Magnetic moments of Rb3Fe2CoF9 (P4/mmm)

The starting structure is that of K3MgCu2F9 (P4/mmm), with Cu replaced by Fe, K replaced by Rb, and Mg replaced by Co.

VASP relaxed the atoms and the lattice in PBE+U, with PBE PAW potentials (F, Fe_pv, Co, Rb_sv), a 520 eV cutoff, Gaussian smearing of 0.05 eV, U = 5.3 eV on Fe d, U = 3.32 eV on Co d and 6×6×2 k-points along the computed cell's own vectors. r2SCAN was run once at that geometry, with no U, from the same starting spins. The spins are collinear and spin–orbit coupling is left out, so no moment has an orbital part. An atom's moment is the part within a sphere round it, so the atoms' moments needn't add up to the cell's. In a test, such moments on V to Ni lay typically 0.2 to 0.4 μB from measured ordered moments. In a test, a search of spin orders like the one below ended with antiparallel spins for three in four known antiferromagnets, and with parallel ones for seven in eight ferromagnets.

Computing times, on virtual CPUs of a shared server
Method | k-points | Work | Runs | Total CPU time
PBE+U (VASP) | 6×6×2 | 1 cell of 15 atoms, relaxed | 8 | 3 h
r2SCAN (VASP) | 6×6×2 | 1 cell of 15 atoms, fixed geometry | 1 | 1.8 h
A total includes any relaxation, mostly from another method's geometry, and further runs for band edges, spin states, other properties or references, whose cells and meshes can differ.

The PBE+U formation energy is against the pure elements, each relaxed by the same method but with no U on Fe or Co. It includes the fitted corrections of Wang et al. (2021) that the Materials Project uses: −0.462 eV for each F, −2.256 eV for each Fe and −1.638 eV for each Co. In a test on known compounds, such values lay typically 0.05 eV per atom from measured enthalpies, and over 0.18 in one case of ten. It doesn't show whether the crystal is stable against other compounds.

The crystal is tetragonal, P4/mmm (No. 123), with a = 4.242 Å, c = 12.558 Å. These and the sites are of the conventional cell, and the computed one has 15 atoms.

Element | Site | Position | Spin moment in PBE+U (μB) | Spin moment in r2SCAN (μB)
F | 2f | 0, 1/2, 0 | −0.06 | −0.06
F | 4i | 0, 1/2, 0.3337 | 0.03 | 0.06
F | 2h | 1/2, 1/2, 0.1673 | 0.01 | 0.03
F | 1d | 1/2, 1/2, 1/2 | 0.04 | 0.07
Fe | 2h | 1/2, 1/2, 0.3331 | 3.79 | 3.77
Co | 1c | 1/2, 1/2, 0 | −2.80 | −2.63
Rb | 2g | 0, 0, 0.1696 | 0.00 | 0.00
Rb | 1b | 0, 0, 1/2 | 0.00 | 0.00

Property | Method and value
Net spin moment of the 15-atom cell | PBE+U gives 5.00 μB, r2SCAN gives 5.33 μB
Formation energy | PBE+U gives −2.729 eV/atom
Volume | PBE+U gives 15.06 Å³ per atom

In PBE+U the state given has antiparallel spins that don't cancel, and a gap at the computed k-points. Its spins started with sizes of 5 μB on Fe and 4 μB on Co. The crystal was first relaxed from a start with parallel spins, and two other patterns of signs were then tried at that geometry. The lower lay 7 meV per atom of Co or Fe below the first state, so it was relaxed in its turn and is the one given. The first had parallel spins, with a net moment of 11.00 μB for this cell. So small a difference leaves the true order open. The relaxation kept the symmetry of the atoms and their starting spins. Any distortions of under 0.02 Å were then averaged out.